Relaxed structures: VMnCoPt

In VMnCoPt, a fraction x of the Mn atoms was replaced by Re. Every composition used one cell of 12 atoms with 3 of these sites, and the atoms and the lattice relaxed.

VMnCoPt (P-1), spin-polarized, relaxed in r2SCAN (doubtful):
{"group": "P-1", "cell": {"a": 3.655, "b": 3.788, "c": 3.86, "alpha": 89.99, "beta": 90.0, "gamma": 89.98}, "sites": [["Co", "1e", 0.5, 0.5, 0], ["Mn", "1g", 0, 0.5, 0.5], ["Pt", "1f", 0.5, 0, 0.5], ["V", "1a", 0, 0, 0]]}

VMnCoPt (P-1), spin-polarized, relaxed in PBEsol (doubtful):
{"group": "P-1", "cell": {"a": 3.596, "b": 3.652, "c": 3.694, "alpha": 90.01, "beta": 90.01, "gamma": 90.03}, "sites": [["Co", "1f", 0.5, 0, 0.5], ["Mn", "1e", 0.5, 0.5, 0], ["Pt", "1g", 0, 0.5, 0.5], ["V", "1a", 0, 0, 0]]}

V3MnRe2Co3Pt3 (P-1), spin-polarized, relaxed in PBEsol (doubtful: it relaxed to a cell whose proportions differ from the given one's by over 8%):
{"group": "P-1", "cell": {"a": 5.17, "b": 5.25, "c": 6.421, "alpha": 87.6, "beta": 88.98, "gamma": 61.31}, "sites": [["Co", "1a", 0, 0, 0], ["Co", "2i", 0.3363, 0.3317, 0.6657], ["Mn", "1c", 0, 0.5, 0], ["Pt", "1d", 0.5, 0, 0], ["Pt", "2i", 0.1635, 0.6643, 0.3292], ["Re", "2i", 0.3326, 0.8325, 0.6657], ["V", "1e", 0.5, 0.5, 0], ["V", "2i", 0.1672, 0.1654, 0.3332]]}

VReCoPt (P2/m), relaxed in r2SCAN:
{"group": "P2/m", "cell": {"a": 3.761, "b": 3.563, "c": 3.908, "beta": 90.01}, "sites": [["Co", "1g", 0.5, 0, 0.5], ["Pt", "1f", 0, 0.5, 0.5], ["Re", "1e", 0.5, 0.5, 0], ["V", "1a", 0, 0, 0]]}

VReCoPt (P2/m), relaxed in PBEsol (doubtful: it relaxed to a cell whose proportions differ from the given one's by over 8%):
{"group": "P2/m", "cell": {"a": 3.739, "b": 3.568, "c": 3.875, "beta": 90.01}, "sites": [["Co", "1g", 0.5, 0, 0.5], ["Pt", "1f", 0, 0.5, 0.5], ["Re", "1e", 0.5, 0.5, 0], ["V", "1a", 0, 0, 0]]}

VReCoPt (started in P2/m), relaxed in HSE06:
{"group": "P-1", "cell": {"a": 3.535, "b": 3.742, "c": 3.911, "alpha": 90.02, "beta": 90.01, "gamma": 90.0}, "sites": [["Co", "1g", 0, 0.5, 0.5], ["Pt", "1f", 0.5, 0, 0.5], ["Re", "1e", 0.5, 0.5, 0], ["V", "1a", 0, 0, 0]]}
